Relaxed structures: SnS

In SnS, a fraction x of the S atoms was replaced by Se. Every composition used one cell of 8 atoms with 4 of these sites, and the atoms and the lattice relaxed.

SnS (I4/m), relaxed in PBEsol:
{"group": "I4/m", "cell": {"a": 11.085, "c": 3.727}, "sites": [["S", "8h", 0.1349, 0.6636, 0], ["Sn", "8h", 0.1022, 0.2175, 0]]}

Sn4SeS3 (Cm), relaxed in PBEsol:
{"group": "Cm", "cell": {"a": 15.576, "b": 3.772, "c": 11.132, "beta": 134.0}, "sites": [["S", "2a", 0.1645, 0.5, 0.8017], ["S", "2a", 0.3332, 0, 0.1926], ["S", "2a", 0.3679, 0.5, 0.5299], ["Se", "2a", 0.1271, 0, 0.4726], ["Sn", "2a", 0.1029, 0, 0.8872], ["Sn", "2a", 0.2232, 0, 0.3265], ["Sn", "2a", 0.2873, 0.5, 0.6844], ["Sn", "2a", 0.394, 0.5, 0.1051]]}

Sn4SeS3 (Cm), relaxed in r2SCAN:
{"group": "Cm", "cell": {"a": 16.065, "b": 3.8, "c": 11.472, "beta": 134.04}, "sites": [["S", "2a", 0.1361, 0, 0.4717], ["S", "2a", 0.1693, 0.5, 0.8124], ["S", "2a", 0.3324, 0, 0.1923], ["Se", "2a", 0.3697, 0.5, 0.5274], ["Sn", "2a", 0.1096, 0, 0.8948], ["Sn", "2a", 0.2156, 0, 0.3226], ["Sn", "2a", 0.275, 0.5, 0.6681], ["Sn", "2a", 0.3923, 0.5, 0.1108]]}

Sn2SeS (Cm), relaxed in PBEsol:
{"group": "Cm", "cell": {"a": 15.869, "b": 3.813, "c": 11.242, "beta": 134.69}, "sites": [["S", "2a", 0.1345, 0, 0.7982], ["S", "2a", 0.1649, 0.5, 0.5278], ["Se", "2a", 0.3454, 0, 0.4749], ["Se", "2a", 0.3666, 0.5, 0.2071], ["Sn", "2a", 0.108, 0, 0.3253], ["Sn", "2a", 0.2065, 0, 0.1004], ["Sn", "2a", 0.278, 0.5, 0.8808], ["Sn", "2a", 0.3962, 0.5, 0.6855]]}

Sn2SeS (Cm), relaxed in r2SCAN:
{"group": "Cm", "cell": {"a": 16.431, "b": 3.841, "c": 11.625, "beta": 134.9}, "sites": [["S", "2a", 0.1382, 0, 0.8049], ["S", "2a", 0.1675, 0.5, 0.5265], ["Se", "2a", 0.3411, 0, 0.4743], ["Se", "2a", 0.3644, 0.5, 0.2018], ["Sn", "2a", 0.1109, 0, 0.3307], ["Sn", "2a", 0.2109, 0, 0.1004], ["Sn", "2a", 0.2758, 0.5, 0.8835], ["Sn", "2a", 0.3912, 0.5, 0.6779]]}

Sn4Se3S (Cm), relaxed in PBEsol:
{"group": "Cm", "cell": {"a": 15.79, "b": 3.857, "c": 11.295, "beta": 134.02}, "sites": [["S", "2a", 0.3339, 0, 0.1946], ["Se", "2a", 0.13, 0, 0.4734], ["Se", "2a", 0.1591, 0.5, 0.7945], ["Se", "2a", 0.373, 0.5, 0.5263], ["Sn", "2a", 0.1065, 0, 0.9018], ["Sn", "2a", 0.2165, 0, 0.3196], ["Sn", "2a", 0.2876, 0.5, 0.6803], ["Sn", "2a", 0.3934, 0.5, 0.1097]]}

Sn4Se3S (Cm), relaxed in r2SCAN:
{"group": "Cm", "cell": {"a": 16.35, "b": 3.883, "c": 11.684, "beta": 134.05}, "sites": [["S", "2a", 0.3305, 0, 0.1882], ["Se", "2a", 0.1333, 0, 0.473], ["Se", "2a", 0.1636, 0.5, 0.8016], ["Se", "2a", 0.3688, 0.5, 0.5262], ["Sn", "2a", 0.1113, 0, 0.9021], ["Sn", "2a", 0.219, 0, 0.3264], ["Sn", "2a", 0.2839, 0.5, 0.673], ["Sn", "2a", 0.3896, 0.5, 0.1095]]}

SnSe (I4/m), relaxed in PBEsol:
{"group": "I4/m", "cell": {"a": 11.401, "c": 3.9}, "sites": [["Se", "8h", 0.1323, 0.6572, 0], ["Sn", "8h", 0.1066, 0.2109, 0]]}
